Relaxed structures: TlGaO2

Films of TlGaO2 with (010) faces were cut to different thicknesses. Each has the bulk's composition, and bare surfaces. Indices refer to the conventional cell of the ordered crystal (Ima2). The in-plane lattice was held at the bulk's, and all atoms relaxed.

The (010) surface of TlGaO2 (Ima2), 4.0 Å film, relaxed in HSE06:
8
Lattice="5.8086 0 0 0 5.4219 0 0 0 15.693" pbc="T T F"
Tl 1.452 2.656 6.462
O 4.356 1.754 6.964
Ga 4.356 0.077 7.37
O 0 4.539 7.847
O 2.904 4.539 7.847
Ga 1.452 0.077 8.323
O 1.452 1.754 8.729
Tl 4.356 2.656 9.231

The (010) surface of TlGaO2 (Ima2), 4.0 Å film, relaxed in PBEsol:
8
Lattice="5.7606 0 0 0 5.3533 0 0 0 15.693" pbc="T T F"
Tl 1.44 2.616 6.488
O 4.32 1.758 6.896
Ga 4.32 0.087 7.351
O 0 4.451 7.847
O 2.88 4.451 7.847
Ga 1.44 0.087 8.342
O 1.44 1.758 8.797
Tl 4.32 2.616 9.205

The (010) surface of TlGaO2 (Ima2), 4.0 Å film, relaxed in r2SCAN:
8
Lattice="5.7816 0 0 0 5.3863 0 0 0 15.693" pbc="T T F"
Tl 1.445 2.638 6.464
O 4.336 1.757 6.947
Ga 4.336 0.08 7.362
O 0 4.492 7.847
O 2.891 4.492 7.847
Ga 1.445 0.08 8.331
O 1.445 1.757 8.746
Tl 4.336 2.638 9.229

The (010) surface of TlGaO2 (Ima2), 8.0 Å film, relaxed in HSE06:
16
Lattice="5.8086 0 0 0 5.4219 0 0 0 19.7086" pbc="T T F"
Tl 1.452 2.596 6.554
O 4.356 1.818 6.851
Ga 4.356 0.163 7.401
O 0.044 4.645 7.779
O 2.86 4.645 7.779
Tl 4.356 2.846 8.936
Ga 1.452 5.186 8.89
O 1.452 1.575 9.203
O 1.452 4.286 10.506
Tl 4.356 0.135 10.772
Ga 1.452 2.475 10.819
O 0.044 1.934 11.93
O 2.86 1.934 11.93
Ga 4.356 2.874 12.308
O 4.356 4.529 12.857
Tl 1.452 5.307 13.155

The (010) surface of TlGaO2 (Ima2), 8.0 Å film, relaxed in PBEsol:
16
Lattice="5.7606 0 0 0 5.3533 0 0 0 19.7086" pbc="T T F"
Tl 1.44 2.534 6.608
O 4.32 1.827 6.856
Ga 4.32 0.173 7.429
O 0.048 4.549 7.784
O 2.832 4.549 7.784
Ga 1.44 5.132 8.894
Tl 4.32 2.809 8.975
O 1.44 1.604 9.164
O 1.44 4.281 10.544
Tl 4.32 0.132 10.734
Ga 1.44 2.455 10.815
O 0.048 1.872 11.925
O 2.832 1.872 11.925
Ga 4.32 2.849 12.279
O 4.32 4.504 12.852
Tl 1.44 5.211 13.1

The (010) surface of TlGaO2 (Ima2), 8.0 Å film, relaxed in r2SCAN:
16
Lattice="5.7816 0 0 0 5.3863 0 0 0 19.7086" pbc="T T F"
Tl 1.445 2.554 6.584
O 4.336 1.82 6.831
Ga 4.336 0.165 7.385
O 0.044 4.605 7.781
O 2.846 4.605 7.781
Ga 1.445 5.161 8.887
Tl 4.336 2.819 8.95
O 1.445 1.59 9.19
O 1.445 4.283 10.519
Tl 4.336 0.126 10.759
Ga 1.445 2.468 10.821
O 0.044 1.912 11.928
O 2.846 1.912 11.928
Ga 4.336 2.858 12.324
O 4.336 4.513 12.877
Tl 1.445 5.247 13.124

The (010) surface of TlGaO2 (Ima2), 12.0 Å film, relaxed in HSE06:
24
Lattice="5.8086 0 0 0 5.4219 0 0 0 23.7242" pbc="T T F"
Tl 1.452 2.615 6.528
O 4.356 1.807 6.679
Ga 4.356 0.178 7.285
O 0.02 4.687 7.795
O 2.884 4.687 7.795
Tl 4.356 2.796 8.893
Ga 1.452 5.243 8.855
O 1.452 1.625 9.19
O 1.452 4.339 10.471
Ga 1.452 2.528 10.816
Tl 4.356 0.014 10.894
O 0 1.981 11.862
O 2.904 1.981 11.862
Tl 1.452 0.014 12.83
Ga 4.356 2.528 12.908
O 4.356 4.339 13.253
O 4.356 1.625 14.535
Tl 1.452 2.796 14.831
Ga 4.356 5.243 14.869
O 2.925 4.687 15.929
O 5.788 4.687 15.929
Ga 1.452 0.178 16.439
O 1.452 1.807 17.045
Tl 4.356 2.615 17.197

The (010) surface of TlGaO2 (Ima2), 12.0 Å film, relaxed in PBEsol:
24
Lattice="5.7606 0 0 0 5.3533 0 0 0 23.7242" pbc="T T F"
Tl 1.44 2.566 6.599
O 4.32 1.813 6.694
Ga 4.32 0.185 7.32
O 0.023 4.586 7.82
O 2.857 4.586 7.82
Tl 4.32 2.745 8.942
Ga 1.44 5.188 8.876
O 1.44 1.654 9.166
O 1.44 4.333 10.526
Ga 1.44 2.509 10.824
Tl 4.32 0.005 10.855
O 0 1.921 11.862
O 2.88 1.921 11.862
Tl 1.44 0.005 12.869
Ga 4.32 2.509 12.901
O 4.32 4.333 13.198
O 4.32 1.654 14.558
Tl 1.44 2.745 14.782
Ga 4.32 5.188 14.848
O 2.903 4.586 15.904
O 5.738 4.586 15.904
Ga 1.44 0.185 16.404
O 1.44 1.813 17.03
Tl 4.32 2.566 17.125

The (010) surface of TlGaO2 (Ima2), 12.0 Å film, relaxed in r2SCAN:
24
Lattice="5.7816 0 0 0 5.3863 0 0 0 23.7242" pbc="T T F"
Tl 1.445 2.581 6.566
O 4.336 1.81 6.682
Ga 4.336 0.178 7.284
O 0.02 4.641 7.804
O 2.871 4.641 7.804
Tl 4.336 2.763 8.919
Ga 1.445 5.216 8.856
O 1.445 1.638 9.179
O 1.445 4.333 10.484
Ga 1.445 2.52 10.818
Tl 4.336 -0.001 10.881
O 0 1.968 11.862
O 2.891 1.968 11.862
Tl 1.445 -0.001 12.843
Ga 4.336 2.52 12.906
O 4.336 4.333 13.24
O 4.336 1.638 14.545
Tl 1.445 2.763 14.805
Ga 4.336 5.216 14.868
O 2.911 4.641 15.92
O 5.762 4.641 15.92
Ga 1.445 0.178 16.44
O 1.445 1.81 17.042
Tl 4.336 2.581 17.158
